Relaxed structures: TaMoS4

In TaMoS4, every Ta atom was replaced by Nb or Re. Each began in the structure of TaMoS4, and the atoms and the lattice relaxed within its symmetry.

ReMoS4 (P-3m1), unstable to distortion according to a learned potential, relaxed in PBE+D3(BJ) (VASP):
{"group": "P-3m1", "cell": {"a": 3.15, "c": 23.849}, "sites": [["Mo", "2d", "1/3", "2/3", 0.1265], ["Re", "2d", "1/3", "2/3", 0.6234], ["S", "2d", "1/3", "2/3", 0.312], ["S", "2d", "1/3", "2/3", 0.4428], ["S", "2d", "1/3", "2/3", 0.8078], ["S", "2d", "1/3", "2/3", 0.9392]]}

ReMoS4 (P-3m1), held on the lattice of TaMoS4, relaxed in PBE+D3(BJ) (VASP):
{"group": "P-3m1", "cell": {"a": 3.227, "c": 24.018}, "sites": [["Mo", "2d", "1/3", "2/3", 0.1274], ["Re", "2d", "1/3", "2/3", 0.622], ["S", "2d", "1/3", "2/3", 0.3159], ["S", "2d", "1/3", "2/3", 0.4413], ["S", "2d", "1/3", "2/3", 0.8083], ["S", "2d", "1/3", "2/3", 0.9368]]}
